Relaxed structures: NaLaTi2O6

In NaLaTi2O6, every Ti atom was replaced by Zr, Sn, Hf or Pb. Each began in the structure of NaLaTi2O6, and the atoms and the lattice relaxed within its symmetry.

NaLaHf2O6 (Amm2), unstable to distortion according to a learned potential, relaxed in PBEsol (VASP):
{"group": "Amm2", "cell": {"a": 8.206, "b": 5.709, "c": 5.758}, "sites": [["Hf", "4c", 0.2458, 0, 0.5037], ["La", "2b", 0.5, 0, 0.974], ["Na", "2a", 0, 0, 0.9583], ["O", "2a", 0, 0, 0.5238], ["O", "2b", 0.5, 0, 0.5278], ["O", "8f", 0.2796, 0.2437, 0.7666]]}

NaLaZr2O6 (Amm2), held on the lattice of NaLaTi2O6, relaxed in PBEsol (VASP):
{"group": "Amm2", "cell": {"a": 7.792, "b": 5.446, "c": 5.446}, "sites": [["La", "2b", 0.5, 0, 0.9885], ["Na", "2a", 0, 0, 0.0225], ["O", "2a", 0, 0, 0.6147], ["O", "2b", 0.5, 0, 0.5251], ["O", "8f", 0.2819, 0.2278, 0.2266], ["Zr", "4c", 0.2374, 0, 0.5002]]}
